SnGeSi2O8 (P-1)

This crystal was modelled from GeSiO4 (P21/c; itself made from SiO2 by substitution) by replacing 50% of the Ge by Sn in an ordered pattern.

The geometry is from PBEsol (VASP, 520 eV cutoff) under symmetry constraints. Single-point runs followed with the hybrid HSE06@PBE (GPAW) and SCAN (VASP). Values from the machine-learned potential MACE-MPA-0 follow a separate relaxation.

Computing times, on virtual CPUs of a shared server
Method | k-points | One run
PBEsol (VASP) | 5×6×5 | not given
SCAN (VASP) | 5×6×5 | not given
HSE06@PBE (GPAW) | 3×3×3 | 4.3 min on 2 CPUs
MACE-MPA-0 | n/a | under 1 s on 1 CPU
One run is the wall time to compute the 12-atom cell from scratch, at fixed geometry with those k-points, plus any analysis of its bands, orbitals and charges, which differs between methods.

The crystal is triclinic (P-1). Its primitive cell in fractional coordinates:
a, b, c = 5.208, 4.426, 5.207 Å; α, β, γ = 90.94°, 112.6°, 88.95°
O 0.6217 0.7071 0.3212
O 0.8371 0.1527 0.6375
O 0.8239 0.3134 0.1188
O 0.1629 0.8473 0.3625
O 0.1761 0.6866 0.8812
O 0.3553 0.211 0.1686
O 0.3783 0.2929 0.6788
O 0.6447 0.789 0.8314
Si 0.5 0.5 0
Si 0.5 0 0.5
Sn 0 0.5 0.5
Ge 0 0 0

Si has 6 O at 1.75 to 1.89 Å; Sn has 6 O at 2.01 to 2.04 Å; Ge has 6 O at 1.87 to 1.96 Å.

Property | Method and value
Band gap (eV) | PBEsol gives 2.46, HSE06@PBE gives 4.40, SCAN gives 3.13
Formation energy (eV/atom) | PBEsol gives −2.230, MACE-MPA-0 gives −2.223
Volume per atom (Å³) | PBEsol gives 9.23, MACE-MPA-0 gives 9.49
Bulk modulus (GPa) | MACE-MPA-0 gives 233
Harmonic-mean electron mass (m_e) | PBEsol gives 0.315
Harmonic-mean hole mass (m_e) | PBEsol gives 1.34

In PBEsol the gap is direct; the valence edge is mainly O p.

At 0 K, MACE-MPA-0 finds no imaginary vibration at the zone centre. Its PBEsol energy of mixing from GeSiO4 and SnSiO4 in the P21/c structure is +18 meV/atom.